Monoclinic La4Ir2Rh from first principles

The starting structure is a calculated one from the Alexandria database (agm005886455).

The geometry is from r2SCAN (our DFT code, 500 eV cutoff) under symmetry constraints. Single-point runs followed with the hybrid HSE06 (our DFT code). Values from PBEsol (our DFT code) and the machine-learned potential PET-OMat-S follow a separate relaxation.

Computing times, on virtual CPUs of a shared AMD EPYC server
Method | k-points | One run
r2SCAN (our DFT code) | 9×6×9 | 1.9 min on 2 CPUs
r2SCAN (VASP) | 9×6×9 | not given
PBEsol (our DFT code) | 9×6×9 | 1.9 min on 1 CPU
r2SCAN+D3(BJ) (our DFT code) | 9×6×9 | 2 min on 1 CPU
v2-sregTM (VASP) | 9×6×9 | not given
HSE06 (our DFT code) | 9×6×9 | 2.6 min on 12 CPUs
HSE12s (our DFT code) | 9×6×9 | 2.7 min on 12 CPUs
PET-OMat-S | n/a | under 1 s on 1 CPU
One run is the wall time to compute the 7-atom cell from scratch, at fixed geometry with those k-points, plus any analysis of its bands, orbitals and charges, which differs between methods.

HSE06 tends to make a metal's bands too wide and its moments too large, so a GGA is often nearer to measurement. The density of states is a broadened average over interpolated bands, and can be 20% or more from the value at the Fermi level itself.

The crystal is monoclinic, C2/m (No. 12), with a = 14.447 Å, b = 4.360 Å, c = 7.404 Å, β = 120.8°. Its sites are Rh 2a (0, 0, 0); La 4i (0.1366, 0, 0.474), 4i (0.3751, 0, 0.045); Ir 4i (0.2412, 0, 0.242).

Property | r2SCAN | HSE06 | PBEsol | PET-OMat-S
Formation energy (eV/atom) | −0.754 | n/a | −0.599 | −0.687
Volume per atom (Å³) | 28.63 | n/a | 27.45 | 29.04
Bulk modulus (GPa) | n/a | n/a | 64 | 54
Density of states at E_F (states/eV per atom) | 0.59 | 0.50 | 0.59 | n/a
Shear modulus (GPa) | n/a | n/a | 20 | 16
Debye temperature from elasticity (K) | n/a | n/a | 167 | 151
Highest phonon at Γ (cm⁻¹) | n/a | n/a | 154 | 142

It has no band gap in r2SCAN. It has none in HSE06 or HSE12s either.

At 0 K, PBEsol finds no imaginary vibration at the zone centre.